Relaxed structures: WO3

Biaxial strain was applied to WO3 in the (111) plane. Positive strain is tensile. The atoms and the rest of the lattice relaxed, so that the only stress is the imposed one.

WO3 (Pm-3m), relaxed in HSE06 (our DFT code):
{"group": "Pm-3m", "cell": {"a": 3.782}, "sites": [["O", "3d", 0, 0, 0.5], ["W", "1a", 0, 0, 0]]}

WO3 (Pm-3m), relaxed in PBEsol+SOC (our DFT code):
{"group": "Pm-3m", "cell": {"a": 3.798}, "sites": [["O", "3d", 0, 0, 0.5], ["W", "1a", 0, 0, 0]]}

WO3 (Pm-3m), +1.2% biaxial strain in the (111) plane, relaxed in HSE06 (our DFT code):
{"group": "R-3m", "cell": {"a": 5.413, "c": 6.461}, "sites": [["O", "9d", 0, 0.5, 0.5], ["W", "3a", 0, 0, 0]]}

WO3 (Pm-3m), +1.2% biaxial strain in the (111) plane, relaxed in PBEsol (VASP):
{"group": "R-3m", "cell": {"a": 5.45, "c": 6.502}, "sites": [["O", "9d", 0, 0.5, 0.5], ["W", "3a", 0, 0, 0]]}

WO3 (Pm-3m), +1.2% biaxial strain in the (111) plane, relaxed in r2SCAN (our DFT code):
{"group": "R-3m", "cell": {"a": 5.433, "c": 6.485}, "sites": [["O", "9d", 0, 0.5, 0.5], ["W", "3a", 0, 0, 0]]}

WO3 (Pm-3m), +1.2% biaxial strain in the (111) plane, relaxed in PBEsol+SOC (our DFT code):
{"group": "R-3m", "cell": {"a": 5.436, "c": 6.486}, "sites": [["O", "9d", 0, 0.5, 0.5], ["W", "3a", 0, 0, 0]]}

WO3 (Pm-3m), +2.4% biaxial strain in the (111) plane, relaxed in HSE06 (our DFT code):
{"group": "R-3m", "cell": {"a": 5.478, "c": 6.371}, "sites": [["O", "9d", 0, 0.5, 0.5], ["W", "3a", 0, 0, 0]]}

WO3 (Pm-3m), +2.4% biaxial strain in the (111) plane, relaxed in PBEsol (VASP):
{"group": "R-3m", "cell": {"a": 5.515, "c": 6.41}, "sites": [["O", "9d", 0, 0.5, 0.5], ["W", "3a", 0, 0, 0]]}

WO3 (Pm-3m), +2.4% biaxial strain in the (111) plane, relaxed in r2SCAN (our DFT code):
{"group": "R-3m", "cell": {"a": 5.498, "c": 6.395}, "sites": [["O", "9d", 0, 0.5, 0.5], ["W", "3a", 0, 0, 0]]}

WO3 (Pm-3m), +2.4% biaxial strain in the (111) plane, relaxed in PBEsol+SOC (our DFT code):
{"group": "R-3m", "cell": {"a": 5.5, "c": 6.394}, "sites": [["O", "9d", 0, 0.5, 0.5], ["W", "3a", 0, 0, 0]]}

WO3 (Pm-3m), +3.6% biaxial strain in the (111) plane, relaxed in HSE06 (our DFT code):
{"group": "R-3m", "cell": {"a": 5.542, "c": 6.282}, "sites": [["O", "9d", 0, 0.5, 0.5], ["W", "3a", 0, 0, 0]]}

WO3 (Pm-3m), +3.6% biaxial strain in the (111) plane, relaxed in PBEsol (VASP):
{"group": "R-3m", "cell": {"a": 5.579, "c": 6.319}, "sites": [["O", "9d", 0, 0.5, 0.5], ["W", "3a", 0, 0, 0]]}

WO3 (Pm-3m), +3.6% biaxial strain in the (111) plane, relaxed in r2SCAN (our DFT code):
{"group": "R-3m", "cell": {"a": 5.562, "c": 6.306}, "sites": [["O", "9d", 0, 0.5, 0.5], ["W", "3a", 0, 0, 0]]}

WO3 (Pm-3m), +3.6% biaxial strain in the (111) plane, relaxed in PBEsol+SOC (our DFT code):
{"group": "R-3m", "cell": {"a": 5.564, "c": 6.304}, "sites": [["O", "9d", 0, 0.5, 0.5], ["W", "3a", 0, 0, 0]]}

WO3 (Pm-3m), +3.6% biaxial strain in the (111) plane, other dimensions held, relaxed in HSE06 (our DFT code):
{"group": "R-3m", "cell": {"a": 5.542, "c": 6.551}, "sites": [["O", "9d", 0, 0.5, 0.5], ["W", "3a", 0, 0, 0]]}

WO3 (Pm-3m), +3.6% biaxial strain in the (111) plane, other dimensions held, relaxed in PBEsol (VASP):
{"group": "R-3m", "cell": {"a": 5.579, "c": 6.596}, "sites": [["O", "9d", 0, 0.5, 0.5], ["W", "3a", 0, 0, 0]]}

WO3 (Pm-3m), +3.6% biaxial strain in the (111) plane, other dimensions held, relaxed in r2SCAN (our DFT code):
{"group": "R-3m", "cell": {"a": 5.562, "c": 6.576}, "sites": [["O", "9d", 0, 0.5, 0.5], ["W", "3a", 0, 0, 0]]}

WO3 (Pm-3m), +3.6% biaxial strain in the (111) plane, other dimensions held, relaxed in PBEsol+SOC (our DFT code):
{"group": "R-3m", "cell": {"a": 5.564, "c": 6.578}, "sites": [["O", "9d", 0, 0.5, 0.5], ["W", "3a", 0, 0, 0]]}
